Hexagonal Ba2Au2AsSb from first principles

This crystal was derived from Ca2Au2AsSb (P3m1) by replacing Ca by Ba.

Method
Quantum ESPRESSO relaxed the cell in PBEsol, with GBRV 1.5 ultrasoft PBEsol pseudopotentials, cutoffs of 45 Ry for the orbitals and 360 Ry for the density, and Gaussian smearing of 0.1 eV. A copy was also relaxed with the machine-learned potential MACE-MPA-0.

Computing times, on virtual CPUs of a shared AMD EPYC server
Method | k-points | One run
PBEsol (Quantum ESPRESSO) | 10×10×5 | 2.8 min on 8 CPUs
r2SCAN (GPAW) | 10×10×5 | not given
HSE06 (VASP) | 10×10×6 | not given
MACE-MPA-0 | n/a | under 1 s on 1 CPU
One run is the wall time to compute the 6-atom cell from scratch, at fixed geometry with those k-points, plus any analysis of its bands, orbitals and charges, which differs between methods. HSE06 (VASP) takes its exact exchange from every second k-point along each axis.

Structure
{"space_group": "P-6m2 (No. 187)", "abc_angstrom": [4.642, 4.642, 9.137], "angles": [90, 90, 120], "sites": [["Ba", "2g", 0, 0, 0.2403], ["As", "1e", 0.6667, 0.3333, 0], ["Sb", "1d", 0.3333, 0.6667, 0.5], ["Au", "1c", 0.3333, 0.6667, 0], ["Au", "1f", 0.6667, 0.3333, 0.5]]}

Properties
Property | PBEsol | MACE-MPA-0
Formation energy (eV/atom) | −0.913 | −0.922
Volume per atom (Å³) | 28.41 | 29.90
Bulk modulus (GPa) | n/a | 48

It has no band gap in PBEsol. It has none in HSE06 either.

Stability
At 0 K, MACE-MPA-0 finds no imaginary vibration in a supercell of 24 atoms.